Au2Al2SeS3 (C2)

Au2Al2SeS3 was derived from AgAlSe2 (I-42d) by replacing 75% of the Se by S in an ordered pattern, then replacing Ag by Au.

How was it computed?
Our DFT code relaxed the cell in HSE06, with our DFT code's soft PAW datasets, plane waves to 420 eV, Gaussian smearing of 0.02 eV, and energies, forces and stresses corrected to twice the k-points along each axis by r2SCAN's change. A copy was also relaxed with r2SCAN (our DFT code) and the machine-learned potential MACE-MPA-0.

Computing times, on virtual CPUs of a shared AMD EPYC server
Method | k-points | One run
HSE06 (our DFT code) | 4×4×4 | 80 s on 2 CPUs
r2SCAN (our DFT code) | 7×7×7 | 3.4 min on 1 CPU
r2SCAN+D4 (VASP) | 7×7×7 | not given
HLE17 (VASP) | 7×7×7 | not given
HISS (our DFT code) | 3×3×3 | 90 s on 1 CPU
MACE-MPA-0 | n/a | under 1 s on 1 CPU
One run is the wall time to compute the 8-atom cell from scratch, at fixed geometry with those k-points, plus any analysis of its bands, orbitals and charges, which differs between methods. Semilocal runs correct the energies, forces and stresses of HSE06 (our DFT code) and HISS (our DFT code) for a coarse k-mesh, and a single run's time leaves them out.

The formation energy's elemental references include the S8 molecule.

Where are the atoms?
The crystal is monoclinic (C2). Its primitive cell in POSCAR format:
Au2Al2SeS3
1.0
-2.8647 2.8433 5.275
2.8647 -2.889 5.2967
2.8647 2.889 -5.2967
Al S Se Au
2 3 1 2
Direct
0.2652 0.7643 0.5163
0.4848 0.5011 0.999
0.5696 0.5833 0.4354
0.1804 0.1158 0.5136
0.875 0.4439 0.0689
0.375 0.8707 0.9957
0.8526 0.2293 0.5944
0.8974 0.9917 0.8767

What does the calculation predict?
Band gap (eV): HSE06 gives 2.49, r2SCAN gives 2.24
Formation energy (eV/atom): HSE06 gives −0.693, r2SCAN gives −0.714, MACE-MPA-0 gives −0.579
Volume per atom (Å³): HSE06 gives 21.70, r2SCAN gives 21.87, MACE-MPA-0 gives 22.27
Harmonic-mean electron mass (m_e): r2SCAN gives 0.340

In HSE06 the gap is indirect. Local-orbital optB88-vdW in the program CP2K disagrees on the band gap, giving 1.42 eV. PBEsol in our DFT code disagrees on the band gap, giving 1.59 eV.

What is known of its stability?
At 0 K, HSE06 finds it unstable, with imaginary vibration at the zone centre (down to 30i cm⁻¹), though PBEsol in our DFT code finds no imaginary vibration at the zone centre.